Monoclinic SnGe2CSi8 from first principles

This crystal was built from GeSi2 (I-4m2; itself made from Si by substitution) by replacing 50% of the Ge by Sn in an ordered pattern, then replacing 50% of the Sn by C in an ordered pattern.

Structure relaxed by r2SCAN in the program VASP. Relaxed separately: LDA (GPAW) and the machine-learned potential PET-OMAD-S.

Computing times, on virtual CPUs of a shared server
Method | k-points | One run
r2SCAN (VASP) | 6×6×6 | not given
r2SCAN (GPAW) | 6×6×6 | 17 min on 8 CPUs
LDA (GPAW) | 6×6×6 | 4.2 min on 8 CPUs
TPSS (VASP) | 6×6×6 | not given
PET-OMAD-S | n/a | under 1 s on 1 CPU
One run is the wall time to compute the 12-atom cell from scratch, at fixed geometry with those k-points, plus any analysis of its bands, orbitals and charges, which differs between methods.

The formation energy's elemental references include diamond-cubic C.

The crystal is monoclinic (C2). Its primitive cell in extended XYZ format, in Å:
12
Lattice="1.8995 1.8989 -8.0712 1.8995 1.8989 8.0712 3.8187 -3.8176 0" pbc="T T T"
Si 3.888 1.61 -3.785
Si 3.73 -1.63 -3.785
Si 3.74 1.871 1.235
Si 3.877 -1.89 1.235
Si 2.138 -0.001 -1.489
Si 5.48 -0.019 -1.489
Si 1.9 1.899 -0.164
Si 3.809 -0.01 7.983
C 3.809 -0.01 -2.614
Ge 1.9 1.899 5.402
Ge 3.809 -0.01 2.732
Sn 1.9 1.899 -5.261

Property | r2SCAN | LDA | PET-OMAD-S
Band gap (eV) | 0.08 | 0.00 | n/a
Formation energy (eV/atom) | 0.189 | 0.179 | 0.150
Volume per atom (Å³) | 19.51 | 19.06 | 19.36
Bulk modulus (GPa) | n/a | n/a | 90

The r2SCAN gap is so narrow that the bands may be crossed or inverted. The tight-binding model GFN1-xTB has no result, as it failed a test of convergence.

At 0 K, PET-OMAD-S finds no imaginary vibration in a supercell of 24 atoms. In r2SCAN it is unstable against its elements.